Relaxed structures: Fe6PtAu

One point defect at a time was put into Fe6PtAu: Fe vacancy (next to 8 Fe and 4 Pt); Au-on-Fe antisite (next to 8 Fe and 4 Pt). The perfect cell has 32 atoms. Its lattice was held, and the atoms relaxed.

A neutral Fe vacancy (next to 8 Fe and 4 Pt) in Fe6PtAu (P4/mmm), 32-atom cell, spin-polarized, relaxed in PBEsol:
{"group": "I4/mmm", "cell": {"a": 7.396, "c": 14.753}, "sites": [["Au", "8f", 0.25, 0.25, 0.25], ["Fe", "2b", 0, 0, 0.5], ["Fe", "4c", 0, 0.5, 0], ["Fe", "4d", 0, 0.5, 0.25], ["Fe", "4e", 0, 0, 0.2501], ["Fe", "16n", 0, 0.2469, 0.1216], ["Fe", "16n", 0, 0.2537, 0.3767], ["Pt", "8h", 0.2474, 0.2474, 0]]}

A neutral Au-on-Fe antisite (next to 8 Fe and 4 Pt) in Fe6PtAu (P4/mmm), 32-atom cell, spin-polarized, relaxed in PBEsol:
{"group": "I4/mmm", "cell": {"a": 7.396, "c": 14.753}, "sites": [["Au", "2a", 0, 0, 0], ["Au", "8f", 0.25, 0.25, 0.25], ["Fe", "2b", 0, 0, 0.5], ["Fe", "4c", 0, 0.5, 0], ["Fe", "4d", 0, 0.5, 0.25], ["Fe", "4e", 0, 0, 0.2414], ["Fe", "16n", 0, 0.2441, 0.3745], ["Fe", "16n", 0, 0.2642, 0.123], ["Pt", "8h", 0.2437, 0.2437, 0.5]]}
